Magnetic moments of KFeSiO4 (Pna21)

The starting structure is that of CsAlSiO4 (Pna21), with Al replaced by Fe, and Cs replaced by K.

VASP relaxed the atoms and the lattice in PBE+U, with PBE PAW potentials (O, Si, K_sv, Fe_pv), a 520 eV cutoff, Gaussian smearing of 0.05 eV, U = 5.3 eV on Fe d and 3×3×4 k-points along the computed cell's own vectors. r2SCAN was run once at that geometry, with no U, from the same starting spins. The spins are collinear and spin–orbit coupling is left out, so no moment has an orbital part. An atom's moment is the part within a sphere round it, so the atoms' moments needn't add up to the cell's. In a test, such moments on V to Ni lay typically 0.2 to 0.4 μB from measured ordered moments. In a test, a search of spin orders like the one below ended with antiparallel spins for three in four known antiferromagnets, and with parallel ones for seven in eight ferromagnets.

Computing times, on virtual CPUs of a shared server
Method | k-points | Work | Runs | Total CPU time
PBE+U (VASP) | 3×3×4 | 1 cell of 28 atoms, relaxed | 6 | 3 h
r2SCAN (VASP) | 3×3×4 | 1 cell of 28 atoms, fixed geometry | 1 | 68 min
A total includes any relaxation, mostly from another method's geometry, and further runs for band edges, spin states, other properties or references, whose cells and meshes can differ.

The PBE+U formation energy is against the pure elements, each relaxed by the same method but with no U on Fe. It includes the fitted corrections of Wang et al. (2021) that the Materials Project uses: −0.687 eV for each O and −2.256 eV for each Fe. In a test on known compounds, such values lay typically 0.05 eV per atom from measured enthalpies, and over 0.18 in one case of ten. It doesn't show whether the crystal is stable against other compounds.

Net spin moment of the 28-atom cell: PBE+U gives 0.00 μB, r2SCAN gives 0.00 μB
Formation energy: PBE+U gives −2.509 eV/atom
Volume: PBE+U gives 16.06 Å³ per atom

In PBE+U the state given has antiparallel spins that cancel, and a gap at the computed k-points. Its spins started with sizes of 5 μB on Fe. The crystal was first relaxed from a start with parallel spins, and two other patterns of signs were then tried at that geometry. The lower lay 9 meV per atom of Fe below the first state, so it was relaxed in its turn and is the one given. The first had parallel spins, with a net moment of 20.00 μB for this cell. So small a difference leaves the true order open. The relaxation kept the symmetry of the atoms and their starting spins. Any distortions of under 0.02 Å were then averaged out.

The crystal is orthorhombic (Pna21). Its 28-atom cell in fractional coordinates:
a, b, c = 8.694, 9.422, 5.491 Å; α, β, γ = 90°, 90°, 90°
O 0.5186 0.4283 0.9896
O 0.4814 0.5717 0.4896
O 0.9814 0.9283 0.4896
O 0.0186 0.0717 0.9896
O 0.7773 0.4442 0.7283
O 0.2227 0.5558 0.2283
O 0.7227 0.9442 0.2283
O 0.2773 0.0558 0.7283
O 0.7756 0.5385 0.19
O 0.2244 0.4615 0.69
O 0.7244 0.0385 0.69
O 0.2756 0.9615 0.19
O 0.7527 0.261 0.1131
O 0.2473 0.739 0.6131
O 0.7473 0.761 0.6131
O 0.2527 0.239 0.1131
Si 0.7055 0.4173 0.0025
Si 0.2945 0.5827 0.5025
Si 0.7945 0.9173 0.5025
Si 0.2055 0.0827 0.0025
K 0.0014 0.2967 0.4671
K 0.9986 0.7033 0.9671
K 0.4986 0.7967 0.9671
K 0.5014 0.2033 0.4671
Fe 0.806 0.0784 0.0024
Fe 0.194 0.9216 0.5024
Fe 0.694 0.5784 0.5024
Fe 0.306 0.4216 0.0024

Spin moments in μB, in the same order of atoms:
PBE+U: 0.14 −0.14 −0.14 0.14 −0.11 0.11 0.11 −0.11 −0.11 0.11 0.11 −0.11 0.12 −0.12 −0.12 0.12 0.00 0.00 0.00 0.00 0.00 0.00 0.00 0.00 4.26 −4.26 −4.26 4.26
r2SCAN: 0.18 −0.18 −0.18 0.18 −0.14 0.14 0.14 −0.14 −0.14 0.14 0.14 −0.14 0.15 −0.15 −0.15 0.15 0.01 −0.01 −0.01 0.01 0.00 0.00 0.00 0.00 4.06 −4.06 −4.06 4.06

The measured lattice constant c is 5.478 Å (Bentzen, 1983), while PBE+U gives 5.491 Å. The measured lattice constant a is 8.58 Å (Bentzen, 1983), while PBE+U gives 8.694 Å. The measured lattice constant b is 9.192 Å (Bentzen, 1983), while PBE+U gives 9.422 Å.